Relaxed structures: VB

A uniaxial stress strained VB along [010]. Positive strain is tensile. The atoms and the rest of the lattice relaxed, so that the only stress is the imposed one.

VB (Cmcm), relaxed in mBEEF (VASP):
{"group": "Cmcm", "cell": {"a": 3.035, "b": 7.983, "c": 2.947}, "sites": [["B", "4c", 0, 0.4382, 0.75], ["V", "4c", 0, 0.1497, 0.75]]}

VB (Cmcm), -1.5% uniaxial strain along [010], relaxed in r2SCAN (VASP):
{"group": "Cmcm", "cell": {"a": 3.044, "b": 7.891, "c": 2.962}, "sites": [["B", "4c", 0, 0.4367, 0.75], ["V", "4c", 0, 0.1474, 0.75]]}

VB (Cmcm), -1.5% uniaxial strain along [010], relaxed in PBEsol (VASP):
{"group": "Cmcm", "cell": {"a": 3.026, "b": 7.855, "c": 2.952}, "sites": [["B", "4c", 0, 0.4365, 0.75], ["V", "4c", 0, 0.1473, 0.75]]}

VB (Cmcm), -1.5% uniaxial strain along [010], relaxed in mBEEF (VASP):
{"group": "Cmcm", "cell": {"a": 3.043, "b": 7.864, "c": 2.952}, "sites": [["B", "4c", 0, 0.4378, 0.75], ["V", "4c", 0, 0.1497, 0.75]]}

VB (Cmcm), -3% uniaxial strain along [010], relaxed in r2SCAN (VASP):
{"group": "Cmcm", "cell": {"a": 3.055, "b": 7.771, "c": 2.965}, "sites": [["B", "4c", 0, 0.4362, 0.75], ["V", "4c", 0, 0.1471, 0.75]]}

VB (Cmcm), -3% uniaxial strain along [010], relaxed in PBEsol (VASP):
{"group": "Cmcm", "cell": {"a": 3.038, "b": 7.735, "c": 2.955}, "sites": [["B", "4c", 0, 0.4361, 0.75], ["V", "4c", 0, 0.147, 0.75]]}

VB (Cmcm), -3% uniaxial strain along [010], relaxed in mBEEF (VASP):
{"group": "Cmcm", "cell": {"a": 3.053, "b": 7.745, "c": 2.957}, "sites": [["B", "4c", 0, 0.4372, 0.75], ["V", "4c", 0, 0.149, 0.75]]}

VB (Cmcm), -4.5% uniaxial strain along [010], relaxed in r2SCAN (VASP):
{"group": "Cmcm", "cell": {"a": 3.067, "b": 7.651, "c": 2.968}, "sites": [["B", "4c", 0, 0.4358, 0.75], ["V", "4c", 0, 0.1467, 0.75]]}

VB (Cmcm), -4.5% uniaxial strain along [010], relaxed in PBEsol (VASP):
{"group": "Cmcm", "cell": {"a": 3.05, "b": 7.616, "c": 2.958}, "sites": [["B", "4c", 0, 0.4357, 0.75], ["V", "4c", 0, 0.1466, 0.75]]}

VB (Cmcm), -4.5% uniaxial strain along [010], other dimensions held, relaxed in r2SCAN (VASP):
{"group": "Cmcm", "cell": {"a": 3.033, "b": 7.651, "c": 2.959}, "sites": [["B", "4c", 0, 0.4359, 0.75], ["V", "4c", 0, 0.147, 0.75]]}

VB (Cmcm), -4.5% uniaxial strain along [010], other dimensions held, relaxed in PBEsol (VASP):
{"group": "Cmcm", "cell": {"a": 3.016, "b": 7.616, "c": 2.949}, "sites": [["B", "4c", 0, 0.4358, 0.75], ["V", "4c", 0, 0.1469, 0.75]]}

VB (Cmcm), -4.5% uniaxial strain along [010], other dimensions held, relaxed in mBEEF (VASP):
{"group": "Cmcm", "cell": {"a": 3.035, "b": 7.625, "c": 2.947}, "sites": [["B", "4c", 0, 0.4366, 0.75], ["V", "4c", 0, 0.1481, 0.75]]}
